Relaxed structures: SrAgAl6

One point defect at a time was put into SrAgAl6: Al vacancy (5-fold site); Sr vacancy; Ag vacancy. The perfect cell has 32 atoms. Its lattice was held, and the atoms relaxed.

SrAgAl6 (P4/mmm), relaxed in PBEsol:
{"group": "P4/mmm", "cell": {"a": 4.374, "c": 8.51}, "sites": [["Ag", "1b", 0, 0, 0.5], ["Al", "2h", 0.5, 0.5, 0.1512], ["Al", "4i", 0, 0.5, 0.3285], ["Sr", "1a", 0, 0, 0]]}

A neutral Al vacancy (5-fold site) in SrAgAl6 (P4/mmm), 32-atom cell, relaxed in r2SCAN:
{"group": "I4mm", "cell": {"a": 8.813, "c": 17.038}, "sites": [["Ag", "8c", 0.2487, 0.2487, 0.4996], ["Al", "2a", 0, 0, 0.1783], ["Al", "2a", 0, 0, 0.6735], ["Al", "2a", 0, 0, 0.8254], ["Al", "4b", 0, 0.5, 0.1744], ["Al", "4b", 0, 0.5, 0.3291], ["Al", "8d", 0, 0.2319, 0.4117], ["Al", "8d", 0, 0.2458, 0.085], ["Al", "8d", 0, 0.2474, 0.9153], ["Al", "8d", 0, 0.2516, 0.5853], ["Sr", "8c", 0.2492, 0.2492, 0.2505]]}

A neutral Al vacancy (5-fold site) in SrAgAl6 (P4/mmm), 32-atom cell, relaxed in PBEsol:
{"group": "I4mm", "cell": {"a": 8.748, "c": 17.02}, "sites": [["Ag", "8c", 0.2488, 0.2488, 0.4994], ["Al", "2a", 0, 0, 0.1855], ["Al", "2a", 0, 0, 0.6739], ["Al", "2a", 0, 0, 0.8248], ["Al", "4b", 0, 0.5, 0.1748], ["Al", "4b", 0, 0.5, 0.3282], ["Al", "8d", 0, 0.2301, 0.4094], ["Al", "8d", 0, 0.2427, 0.0865], ["Al", "8d", 0, 0.2475, 0.9153], ["Al", "8d", 0, 0.2513, 0.5849], ["Sr", "8c", 0.2493, 0.2493, 0.7504]]}

A neutral Sr vacancy in SrAgAl6 (P4/mmm), 32-atom cell, relaxed in r2SCAN:
{"group": "I4/mmm", "cell": {"a": 8.813, "c": 17.038}, "sites": [["Ag", "4d", 0, 0.5, 0.25], ["Ag", "4e", 0, 0, 0.2553], ["Al", "16m", 0.2442, 0.2442, 0.076], ["Al", "16n", 0, 0.2454, 0.167], ["Al", "16n", 0, 0.252, 0.3383], ["Sr", "2b", 0, 0, 0.5], ["Sr", "4c", 0, 0.5, 0]]}

A neutral Sr vacancy in SrAgAl6 (P4/mmm), 32-atom cell, relaxed in PBEsol:
{"group": "I4/mmm", "cell": {"a": 8.748, "c": 17.02}, "sites": [["Ag", "4d", 0, 0.5, 0.25], ["Ag", "4e", 0, 0, 0.256], ["Al", "16m", 0.2433, 0.2433, 0.0753], ["Al", "16n", 0, 0.2456, 0.1675], ["Al", "16n", 0, 0.2524, 0.339], ["Sr", "2b", 0, 0, 0.5], ["Sr", "4c", 0, 0.5, 0]]}

A neutral Ag vacancy in SrAgAl6 (P4/mmm), 32-atom cell, relaxed in r2SCAN:
{"group": "I4/mmm", "cell": {"a": 8.813, "c": 17.038}, "sites": [["Ag", "2b", 0, 0, 0.5], ["Ag", "4c", 0, 0.5, 0], ["Al", "16m", 0.2483, 0.2483, 0.1724], ["Al", "16n", 0, 0.2344, 0.0804], ["Al", "16n", 0, 0.2505, 0.4146], ["Sr", "4d", 0, 0.5, 0.25], ["Sr", "4e", 0, 0, 0.2525]]}

A neutral Ag vacancy in SrAgAl6 (P4/mmm), 32-atom cell, relaxed in PBEsol:
{"group": "I4/mmm", "cell": {"a": 8.748, "c": 17.02}, "sites": [["Ag", "2b", 0, 0, 0.5], ["Ag", "4c", 0, 0.5, 0], ["Al", "16m", 0.248, 0.248, 0.1732], ["Al", "16n", 0, 0.234, 0.0804], ["Al", "16n", 0, 0.2508, 0.4143], ["Sr", "4d", 0, 0.5, 0.25], ["Sr", "4e", 0, 0, 0.2526]]}
